Computed properties of InGa3 (I4/mmm)

The starting structure is a calculated one from the Alexandria database (agm001280158).

How was it computed?
Our DFT code relaxed the cell in r2SCAN, with our DFT code's soft PAW datasets, plane waves to 500 eV, Gaussian smearing of 0.1 eV. That geometry also served for the hybrid HISS (our DFT code). A copy was also relaxed with PBEsol (our DFT code) and the machine-learned potential PET-OMat-S.

Computing times, on virtual CPUs of a shared AMD EPYC server
Method | k-points | One run
r2SCAN (our DFT code) | 10×10×10 | 39 s on 1 CPU
r2SCAN (VASP) | 10×10×10 | not given
PBEsol (our DFT code) | 10×10×10 | 25 s on 1 CPU
v2-sregTM (VASP) | 10×10×10 | not given
HSE06 (our DFT code) | 10×10×10 | 90 s on 8 CPUs
HISS (our DFT code) | 10×10×10 | 77 s on 8 CPUs
PET-OMat-S | n/a | under 1 s on 1 CPU
One run is the wall time to compute the 4-atom cell from scratch, at fixed geometry with those k-points, plus any analysis of its bands, orbitals and charges, which differs between methods.

HISS tends to make a metal's bands too wide and its moments too large, so a GGA is often nearer to measurement. HISS is a doubly range-separated hybrid on PBE, with exact exchange only at middle range. The density of states is a broadened average over interpolated bands, and can be 20% or more from the value at the Fermi level itself.

Where are the atoms?
The crystal is tetragonal (I4/mmm). Its primitive cell in POSCAR format:
InGa3
1.0
-4.0797 0 0
0 4.0797 0
2.0399 -2.0399 -4.8282
Ga In
3 1
Direct
0.5 0.5 0
0.75 0.25 0.5
0.25 0.75 0.5
0 0 0

What is known of its stability?
At 0 K, PBEsol finds no imaginary vibration at the zone centre, though PET-OMat-S finds a vibration that is very soft or unstable. In r2SCAN it is unstable against its elements.

What does the calculation predict?
Property | Method and value
Formation energy (eV/atom) | r2SCAN gives 0.138, PBEsol gives 0.047, PET-OMat-S gives 0.050
Volume per atom (Å³) | r2SCAN gives 20.09, PBEsol gives 19.78, PET-OMat-S gives 21.48
Bulk modulus (GPa) | PBEsol gives 55, PET-OMat-S gives 44
Density of states at E_F (states/eV per atom) | r2SCAN gives 0.35, PBEsol gives 0.37, HISS gives 0.32
Shear modulus (GPa) | PBEsol gives 6, PET-OMat-S gives 6
Highest phonon at Γ (cm⁻¹) | PBEsol gives 151, PET-OMat-S gives 144

It has no band gap in r2SCAN, and the states at the Fermi level are mainly Ga p and Ga s. It has none in HSE06 or HISS either.